Relaxed structures: YTaO4

Biaxial strain was applied to YTaO4 in the (010) plane. Positive strain is tensile. The atoms and the rest of the lattice relaxed, so that the only stress is the imposed one.

YTaO4 (P2/c), relaxed in r2SCAN+SOC:
{"group": "P2/c", "cell": {"a": 5.115, "b": 5.459, "c": 5.304, "beta": 96.48}, "sites": [["O", "4g", 0.2512, 0.0843, 0.0996], ["O", "4g", 0.2685, 0.4366, 0.4926], ["Ta", "2f", 0.5, 0.3054, 0.25], ["Y", "2e", 0, 0.2338, 0.75]]}

YTaO4 (P2/c), -0.5% biaxial strain in the (010) plane, relaxed in r2SCAN:
{"group": "P2/c", "cell": {"a": 5.09, "b": 5.486, "c": 5.279, "beta": 96.47}, "sites": [["O", "4g", 0.2511, 0.0847, 0.0991], ["O", "4g", 0.268, 0.4362, 0.4939], ["Ta", "2f", 0.5, 0.3057, 0.25], ["Y", "2e", 0, 0.2334, 0.75]]}

YTaO4 (P2/c), -0.5% biaxial strain in the (010) plane, relaxed in PBEsol:
{"group": "P2/c", "cell": {"a": 5.075, "b": 5.444, "c": 5.258, "beta": 96.69}, "sites": [["O", "4g", 0.2502, 0.0814, 0.0986], ["O", "4g", 0.2663, 0.4386, 0.4921], ["Ta", "2f", 0.5, 0.3054, 0.25], ["Y", "2e", 0, 0.2343, 0.75]]}

YTaO4 (P2/c), -0.5% biaxial strain in the (010) plane, relaxed in r2SCAN+SOC:
{"group": "P2/c", "cell": {"a": 5.089, "b": 5.486, "c": 5.277, "beta": 96.48}, "sites": [["O", "4g", 0.2511, 0.0849, 0.0992], ["O", "4g", 0.2681, 0.4362, 0.4939], ["Ta", "2f", 0.5, 0.3058, 0.25], ["Y", "2e", 0, 0.2334, 0.75]]}

YTaO4 (P2/c), -1% biaxial strain in the (010) plane, relaxed in r2SCAN:
{"group": "P2/c", "cell": {"a": 5.064, "b": 5.513, "c": 5.252, "beta": 96.47}, "sites": [["O", "4g", 0.251, 0.0854, 0.0988], ["O", "4g", 0.2676, 0.4359, 0.4951], ["Ta", "2f", 0.5, 0.3061, 0.25], ["Y", "2e", 0, 0.233, 0.75]]}

YTaO4 (P2/c), -1% biaxial strain in the (010) plane, relaxed in PBEsol:
{"group": "P2/c", "cell": {"a": 5.049, "b": 5.471, "c": 5.231, "beta": 96.69}, "sites": [["O", "4g", 0.2502, 0.0819, 0.0982], ["O", "4g", 0.2659, 0.4383, 0.4933], ["Ta", "2f", 0.5, 0.3057, 0.25], ["Y", "2e", 0, 0.2339, 0.75]]}

YTaO4 (P2/c), -1% biaxial strain in the (010) plane, relaxed in r2SCAN+SOC:
{"group": "P2/c", "cell": {"a": 5.063, "b": 5.512, "c": 5.251, "beta": 96.48}, "sites": [["O", "4g", 0.251, 0.0855, 0.0989], ["O", "4g", 0.2677, 0.4358, 0.4952], ["Ta", "2f", 0.5, 0.3062, 0.25], ["Y", "2e", 0, 0.233, 0.75]]}

YTaO4 (P2/c), -1.5% biaxial strain in the (010) plane, relaxed in r2SCAN:
{"group": "P2/c", "cell": {"a": 5.039, "b": 5.54, "c": 5.225, "beta": 96.47}, "sites": [["O", "4g", 0.2509, 0.0859, 0.0986], ["O", "4g", 0.2672, 0.4356, 0.4963], ["Ta", "2f", 0.5, 0.3066, 0.25], ["Y", "2e", 0, 0.2325, 0.75]]}

YTaO4 (P2/c), -1.5% biaxial strain in the (010) plane, relaxed in PBEsol:
{"group": "P2/c", "cell": {"a": 5.024, "b": 5.498, "c": 5.205, "beta": 96.69}, "sites": [["O", "4g", 0.2501, 0.0825, 0.098], ["O", "4g", 0.2654, 0.438, 0.4943], ["Ta", "2f", 0.5, 0.3061, 0.25], ["Y", "2e", 0, 0.2335, 0.75]]}

YTaO4 (P2/c), -1.5% biaxial strain in the (010) plane, relaxed in r2SCAN+SOC:
{"group": "P2/c", "cell": {"a": 5.038, "b": 5.54, "c": 5.224, "beta": 96.48}, "sites": [["O", "4g", 0.2509, 0.0861, 0.0988], ["O", "4g", 0.2673, 0.4355, 0.4964], ["Ta", "2f", 0.5, 0.3067, 0.25], ["Y", "2e", 0, 0.2325, 0.75]]}

YTaO4 (P2/c), -1.5% biaxial strain in the (010) plane, other dimensions held, relaxed in r2SCAN:
{"group": "P2/c", "cell": {"a": 5.039, "b": 5.459, "c": 5.225, "beta": 96.47}, "sites": [["O", "4g", 0.2519, 0.0808, 0.0966], ["O", "4g", 0.2657, 0.4383, 0.4916], ["Ta", "2f", 0.5, 0.3037, 0.25], ["Y", "2e", 0, 0.2346, 0.75]]}

YTaO4 (P2/c), -1.5% biaxial strain in the (010) plane, other dimensions held, relaxed in PBEsol:
{"group": "P2/c", "cell": {"a": 5.024, "b": 5.419, "c": 5.205, "beta": 96.69}, "sites": [["O", "4g", 0.2511, 0.0775, 0.0959], ["O", "4g", 0.2642, 0.4404, 0.4901], ["Ta", "2f", 0.5, 0.3034, 0.25], ["Y", "2e", 0, 0.2353, 0.75]]}

YTaO4 (P2/c), -1.5% biaxial strain in the (010) plane, other dimensions held, relaxed in r2SCAN+SOC:
{"group": "P2/c", "cell": {"a": 5.038, "b": 5.459, "c": 5.224, "beta": 96.48}, "sites": [["O", "4g", 0.2519, 0.081, 0.0968], ["O", "4g", 0.2658, 0.4382, 0.4917], ["Ta", "2f", 0.5, 0.3038, 0.25], ["Y", "2e", 0, 0.2346, 0.75]]}
